Relaxed structures: CaSi2O5

In CaSi2O5, one Si atom in 8 (site 5 of 5) was replaced by Ga, In or Sb. All runs used one cell of 32 atoms, in which the atoms and the lattice relaxed.

CaSi2O5 (P-1), relaxed in r2SCAN+D3(BJ):
{"group": "P-1", "cell": {"a": 6.466, "b": 7.224, "c": 7.522, "alpha": 69.51, "beta": 82.02, "gamma": 84.73}, "sites": [["Ca", "2i", 0.1164, 0.5292, 0.2128], ["Ca", "2i", 0.3206, 0.9602, 0.3188], ["O", "2i", 0.0272, 0.8471, 0.2423], ["O", "2i", 0.0647, 0.1993, 0.3848], ["O", "2i", 0.12, 0.8054, 0.934], ["O", "2i", 0.2141, 0.4961, 0.898], ["O", "2i", 0.2478, 0.4002, 0.5368], ["O", "2i", 0.2554, 0.0992, 0.9849], ["O", "2i", 0.3248, 0.9986, 0.6328], ["O", "2i", 0.3842, 0.6895, 0.5793], ["O", "2i", 0.4494, 0.6574, 0.2547], ["O", "2i", 0.4774, 0.2787, 0.1242], ["Si", "1a", 0, 0, 0], ["Si", "1h", 0.5, 0.5, 0.5], ["Si", "2i", 0.1547, 0.1847, 0.5771], ["Si", "2i", 0.2969, 0.7465, 0.7762], ["Si", "2i", 0.3739, 0.3018, 0.93]]}

Ga substituting for Si (site 5 of 5) in CaSi2O5 (P-1), 1 in 8, spin-polarized, relaxed in HSE06:
32
Lattice="6.5838 -0.0323 -0.0676 0.6263 7.2156 0.0314 1.054 2.5731 7.1454" pbc="T T T"
Si 6.505 0.035 -0.002
O 1.596 0.523 -0.006
O 5.551 6.443 0.012
O 5.893 1.562 0.431
Si 4.635 5.186 0.484
O 5.563 3.867 0.686
O 3.369 2.352 0.984
Si 4.929 2.389 1.552
Ca 1.388 4.3 1.568
O 3.685 5.401 1.793
O 0.883 6.725 1.771
Ca 3.008 7.736 2.311
O 4.814 0.925 2.563
O 0.973 2.435 2.839
O 4.732 3.297 2.942
Si 6.484 6.949 2.981
O 5.82 5.493 3.251
Si 4.208 4.845 3.557
O 2.533 4.219 3.832
O 3.649 6.434 4.121
Si 1.77 2.814 4.169
O 7.259 7.335 4.329
O 3.417 8.794 4.56
Ca 5.289 2.038 4.75
O 4.731 4.333 5.171
O 7.355 3.043 5.382
Si 3.32 7.335 5.494
Ca 6.879 5.422 5.58
O 2.541 6.067 6.339
O 4.817 7.455 6.26
Ga 3.589 4.555 6.54
O 2.438 8.311 6.736

Ga substituting for Si (site 5 of 5) in CaSi2O5 (P-1), 1 in 8, spin-polarized, relaxed in PBEsol:
32
Lattice="6.4815 -0.0129 -0.1448 0.6373 7.231 0.0184 0.9608 2.5756 7.122" pbc="T T T"
Si 6.438 0.004 -0.108
O 5.436 6.495 -0.068
O 1.616 0.549 0.009
O 5.812 1.556 0.344
Si 4.562 5.2 0.418
O 5.538 3.9 0.647
O 3.339 2.419 0.991
Si 4.937 2.418 1.525
Ca 1.41 4.309 1.464
O 3.629 5.431 1.747
O 0.916 6.7 1.764
Ca 3.011 7.776 2.252
O 4.761 0.954 2.54
O 0.84 2.434 2.739
O 4.686 3.34 2.918
Si 6.456 6.983 2.925
O 5.728 5.561 3.269
Si 4.097 4.887 3.506
O 2.43 4.217 3.702
Si 1.638 2.827 4.089
O 3.495 6.454 4.055
O 7.25 7.386 4.28
O 3.317 8.831 4.475
Ca 5.087 2.028 4.727
O 4.603 4.34 5.12
O 7.156 3.087 5.254
Si 3.084 7.364 5.437
Ca 6.684 5.448 5.516
O 4.653 7.429 6.175
O 2.391 6.021 6.278
Ga 3.493 4.576 6.509
O 2.261 8.29 6.666

Ga substituting for Si (site 5 of 5) in CaSi2O5 (P-1), 1 in 8, spin-polarized, relaxed in r2SCAN:
32
Lattice="6.5416 -0.0167 -0.0814 0.6391 7.2169 0.0206 1.0383 2.5661 7.1415" pbc="T T T"
Si 6.469 0.031 -0.025
O 1.605 0.53 -0.003
O 5.512 6.464 -0.009
O 5.866 1.568 0.415
Si 4.612 5.193 0.465
O 5.555 3.885 0.682
O 3.352 2.38 0.985
Si 4.921 2.401 1.549
Ca 1.392 4.302 1.545
O 3.664 5.411 1.776
O 0.904 6.714 1.76
Ca 3.014 7.745 2.298
O 4.79 0.932 2.559
O 0.943 2.427 2.818
O 4.708 3.309 2.938
Si 6.476 6.957 2.966
O 5.801 5.507 3.249
Si 4.179 4.857 3.544
O 2.5 4.227 3.809
Si 1.74 2.819 4.149
O 3.619 6.441 4.103
O 7.259 7.352 4.312
O 3.41 8.808 4.538
Ca 5.231 2.034 4.747
O 4.702 4.337 5.16
O 7.295 3.055 5.359
Si 3.273 7.342 5.479
Ca 6.829 5.431 5.562
O 4.788 7.434 6.236
O 2.508 6.049 6.317
Ga 3.572 4.558 6.533
O 2.411 8.296 6.711

Ga substituting for Si (site 5 of 5) in CaSi2O5 (P-1), 1 in 8, spin-polarized, relaxed in r2SCAN+D3(BJ):
32
Lattice="6.4909 -0.014 -0.1012 0.637 7.197 0.0182 1.0095 2.559 7.1188" pbc="T T T"
Si 6.42 0.033 -0.046
O 1.607 0.513 -0.011
O 5.46 6.459 -0.025
O 5.826 1.569 0.396
Si 4.574 5.18 0.449
O 5.529 3.884 0.676
O 3.326 2.389 0.978
Si 4.899 2.402 1.54
Ca 1.39 4.286 1.528
O 3.63 5.398 1.759
O 0.906 6.691 1.754
Ca 3.001 7.73 2.274
O 4.755 0.932 2.543
O 0.904 2.414 2.791
O 4.669 3.305 2.924
Si 6.442 6.941 2.946
O 5.759 5.499 3.239
Si 4.135 4.847 3.521
O 2.457 4.216 3.778
Si 1.697 2.812 4.123
O 3.572 6.423 4.072
O 7.227 7.342 4.291
O 3.368 8.787 4.51
Ca 5.159 2.026 4.728
O 4.65 4.325 5.135
O 7.213 3.053 5.318
Si 3.211 7.317 5.442
Ca 6.747 5.422 5.531
O 4.731 7.398 6.199
O 2.458 6.024 6.285
Ga 3.525 4.544 6.507
O 2.365 8.268 6.68

In substituting for Si (site 5 of 5) in CaSi2O5 (P-1), 1 in 8, spin-polarized, relaxed in HSE06:
32
Lattice="6.6883 -0.0176 -0.042 0.6536 7.2948 0.0148 1.105 2.584 7.2013" pbc="T T T"
O 5.637 6.505 0.049
Si 6.587 0.025 0.053
O 1.587 0.427 0.07
O 5.986 1.582 0.464
Si 4.69 5.25 0.509
O 5.589 3.898 0.66
O 3.411 2.342 1.037
Ca 1.285 4.385 1.546
Si 4.966 2.398 1.552
O 3.74 5.429 1.844
O 0.903 6.824 1.785
Ca 3.072 7.814 2.351
O 4.877 0.939 2.59
O 1.078 2.547 2.91
O 4.84 3.318 2.937
Si 6.562 7.032 2.979
O 5.941 5.544 3.105
Si 4.387 4.894 3.547
O 2.724 4.236 4.092
O 3.812 6.488 4.197
Si 1.868 2.85 4.258
O 7.308 7.395 4.347
O 3.499 8.86 4.59
Ca 5.479 2.071 4.751
O 5.077 4.395 5.085
O 7.535 3.061 5.488
Si 3.428 7.446 5.556
Ca 7.052 5.505 5.654
O 4.902 7.568 6.348
In 3.642 4.554 6.432
O 2.531 6.249 6.36
O 2.514 8.415 6.808

In substituting for Si (site 5 of 5) in CaSi2O5 (P-1), 1 in 8, spin-polarized, relaxed in PBEsol:
32
Lattice="6.5942 0.0167 -0.1019 0.6817 7.2887 0.0086 1.038 2.5861 7.2063" pbc="T T T"
O 5.557 6.543 -0.041
Si 7.177 7.319 -0.014
O 1.597 0.424 0.101
O 5.891 1.601 0.391
Si 4.656 5.261 0.463
O 5.597 3.932 0.658
O 3.34 2.452 1.052
Si 4.935 2.443 1.53
Ca 1.399 4.355 1.531
O 3.704 5.467 1.802
O 0.925 6.769 1.775
Ca 3.057 7.838 2.344
O 4.796 0.966 2.551
O 0.995 2.503 2.864
O 4.779 3.349 2.928
Si 6.528 7.056 2.943
O 5.883 5.58 3.163
Si 4.294 4.925 3.519
O 2.604 4.273 3.964
Si 1.784 2.864 4.214
O 3.707 6.514 4.151
O 7.299 7.458 4.302
O 3.492 8.901 4.576
Ca 5.332 2.073 4.724
O 4.95 4.391 5.069
O 7.384 3.116 5.414
Si 3.311 7.457 5.528
Ca 6.881 5.554 5.592
O 2.421 6.225 6.326
O 4.826 7.497 6.302
In 3.559 4.552 6.448
O 2.444 8.379 6.783

In substituting for Si (site 5 of 5) in CaSi2O5 (P-1), 1 in 8, spin-polarized, relaxed in r2SCAN:
32
Lattice="6.6202 0.0099 -0.0749 0.6769 7.2902 0.0077 1.069 2.5821 7.2108" pbc="T T T"
O 5.583 6.534 -0.006
Si 7.195 7.328 0.021
O 1.591 0.419 0.088
O 5.919 1.599 0.428
Si 4.668 5.262 0.476
O 5.589 3.929 0.663
O 3.365 2.421 1.045
Si 4.938 2.432 1.542
Ca 1.374 4.361 1.547
O 3.722 5.456 1.813
O 0.914 6.789 1.774
Ca 3.062 7.825 2.348
O 4.822 0.957 2.569
O 1.025 2.512 2.898
O 4.8 3.344 2.931
Si 6.539 7.05 2.958
O 5.903 5.574 3.15
Si 4.334 4.913 3.534
O 2.648 4.255 4.012
Si 1.818 2.857 4.238
O 3.75 6.502 4.174
O 7.307 7.437 4.312
O 3.502 8.888 4.591
Ca 5.384 2.076 4.741
O 4.994 4.395 5.08
O 7.443 3.098 5.455
Si 3.368 7.45 5.541
Ca 6.944 5.541 5.619
O 2.473 6.236 6.339
O 4.861 7.52 6.325
In 3.588 4.548 6.451
O 2.478 8.388 6.792

In substituting for Si (site 5 of 5) in CaSi2O5 (P-1), 1 in 8, spin-polarized, relaxed in r2SCAN+D3(BJ):
32
Lattice="6.5611 0.0168 -0.0938 0.6786 7.2673 0.0065 1.0415 2.5756 7.1923" pbc="T T T"
O 5.527 6.532 -0.027
Si 7.138 7.309 -0.001
O 1.594 0.396 0.085
O 5.874 1.603 0.41
Si 4.633 5.251 0.462
O 5.565 3.931 0.662
O 3.331 2.442 1.043
Si 4.909 2.438 1.533
Ca 1.39 4.34 1.542
O 3.69 5.448 1.796
O 0.914 6.757 1.768
Ca 3.042 7.807 2.333
O 4.777 0.96 2.55
O 0.985 2.489 2.876
O 4.76 3.343 2.919
Si 6.498 7.035 2.941
O 5.859 5.566 3.159
Si 4.283 4.904 3.516
O 2.595 4.25 3.958
O 3.7 6.486 4.146
Si 1.777 2.851 4.212
O 7.272 7.433 4.288
O 3.472 8.87 4.572
Ca 5.308 2.069 4.724
O 4.925 4.378 5.062
O 7.36 3.105 5.418
Si 3.314 7.425 5.511
Ca 6.854 5.539 5.586
O 2.425 6.212 6.311
O 4.812 7.478 6.291
In 3.536 4.531 6.439
O 2.438 8.355 6.765

Sb substituting for Si (site 5 of 5) in CaSi2O5 (P-1), 1 in 8, spin-polarized, relaxed in HSE06:
32
Lattice="6.7425 0.0626 0.0045 0.7486 7.2566 -0.0527 1.1967 2.5098 7.1785" pbc="T T T"
O 5.692 6.556 0.043
Si 7.407 7.272 -0.014
O 1.534 0.633 0.192
O 6 1.599 0.474
Si 4.763 5.291 0.499
O 5.657 3.924 0.659
O 3.492 2.36 1.01
Ca 1.314 4.337 1.412
Si 5.06 2.427 1.575
O 0.998 6.712 1.662
O 3.756 5.417 1.815
Ca 3.111 7.782 2.352
O 4.955 1.004 2.625
O 1.229 2.567 2.91
O 5.96 5.579 2.909
Si 6.689 7.007 2.884
O 4.897 3.355 2.959
Si 4.453 4.971 3.491
O 3.834 6.517 4.141
O 2.867 4.239 4.191
Si 2.011 2.84 4.271
O 7.458 7.305 4.255
O 3.747 8.858 4.584
Ca 5.607 2.041 4.766
O 5.32 4.672 5.032
O 7.673 3.076 5.505
Si 3.571 7.41 5.577
Ca 7.426 5.509 5.71
O 5.061 7.554 6.324
O 2.969 5.914 6.417
Sb 3.995 4.273 6.46
O 2.455 8.157 6.604

Sb substituting for Si (site 5 of 5) in CaSi2O5 (P-1), 1 in 8, spin-polarized, relaxed in PBEsol:
32
Lattice="6.6808 0.0728 -0.0298 0.7528 7.2739 -0.0505 1.1528 2.5232 7.1815" pbc="T T T"
O 5.628 6.605 0.019
Si 7.346 7.296 -0.044
O 1.547 0.6 0.197
O 5.949 1.618 0.437
Si 4.732 5.309 0.489
O 5.653 3.948 0.66
O 3.44 2.421 1.017
Ca 1.36 4.348 1.412
Si 5.031 2.456 1.564
O 1.019 6.724 1.676
O 3.694 5.429 1.793
Ca 3.11 7.829 2.337
O 4.891 1.014 2.603
O 1.166 2.554 2.883
O 5.91 5.593 2.876
Si 6.643 7.032 2.871
O 4.837 3.366 2.964
Si 4.391 4.991 3.471
O 3.782 6.548 4.11
O 2.786 4.273 4.153
Si 1.946 2.854 4.253
O 7.398 7.342 4.258
O 3.711 8.894 4.577
Ca 5.506 2.034 4.752
O 5.273 4.696 5.003
O 7.554 3.102 5.469
Si 3.502 7.428 5.56
Ca 7.327 5.541 5.693
O 5.012 7.55 6.296
Sb 3.942 4.294 6.448
O 2.884 5.941 6.399
O 2.398 8.177 6.612

Sb substituting for Si (site 5 of 5) in CaSi2O5 (P-1), 1 in 8, spin-polarized, relaxed in r2SCAN:
32
Lattice="6.6921 0.0744 -0.0154 0.7558 7.2579 -0.0545 1.171 2.5124 7.1909" pbc="T T T"
O 5.649 6.577 0.02
Si 7.361 7.282 -0.034
O 1.532 0.624 0.206
O 5.946 1.61 0.453
Si 4.74 5.298 0.48
O 5.651 3.944 0.664
O 3.455 2.411 1.022
Ca 1.362 4.33 1.425
Si 5.036 2.446 1.574
O 1.002 6.706 1.666
O 3.731 5.43 1.793
Ca 3.103 7.792 2.353
O 4.908 1.008 2.613
O 1.164 2.539 2.912
O 5.929 5.589 2.929
Si 6.658 7.017 2.881
O 4.859 3.366 2.96
Si 4.409 4.978 3.484
O 2.798 4.255 4.125
O 3.799 6.526 4.132
O 7.436 7.333 4.247
Si 1.965 2.846 4.26
O 3.726 8.875 4.584
Ca 5.545 2.05 4.759
O 5.268 4.671 5.029
O 7.6 3.096 5.495
Si 3.531 7.411 5.57
Ca 7.357 5.529 5.696
O 5.03 7.532 6.311
O 2.921 5.91 6.407
Sb 3.967 4.273 6.484
O 2.432 8.159 6.614

Sb substituting for Si (site 5 of 5) in CaSi2O5 (P-1), 1 in 8, spin-polarized, relaxed in r2SCAN+D3(BJ):
32
Lattice="6.6376 0.0816 -0.0333 0.7578 7.239 -0.0553 1.1449 2.508 7.1697" pbc="T T T"
Si 7.308 7.269 -0.053
O 5.601 6.576 0.008
O 1.532 0.609 0.2
O 5.899 1.614 0.435
Si 4.711 5.288 0.468
O 5.63 3.944 0.663
O 3.423 2.433 1.015
Ca 1.38 4.317 1.426
Si 5.007 2.452 1.564
O 1.007 6.685 1.663
O 3.699 5.421 1.775
Ca 3.089 7.781 2.336
O 4.861 1.01 2.593
O 1.12 2.519 2.892
O 4.815 3.363 2.949
O 5.892 5.578 2.922
Si 6.617 7.006 2.863
Si 4.363 4.971 3.463
O 2.743 4.254 4.078
O 3.758 6.514 4.105
Si 1.923 2.842 4.235
O 7.394 7.331 4.225
O 3.693 8.86 4.564
Ca 5.475 2.044 4.74
O 5.212 4.664 5.007
O 7.517 3.099 5.459
Si 3.486 7.391 5.541
Ca 7.28 5.528 5.66
O 4.989 7.498 6.275
O 2.876 5.893 6.373
Sb 3.928 4.265 6.463
O 2.399 8.138 6.592
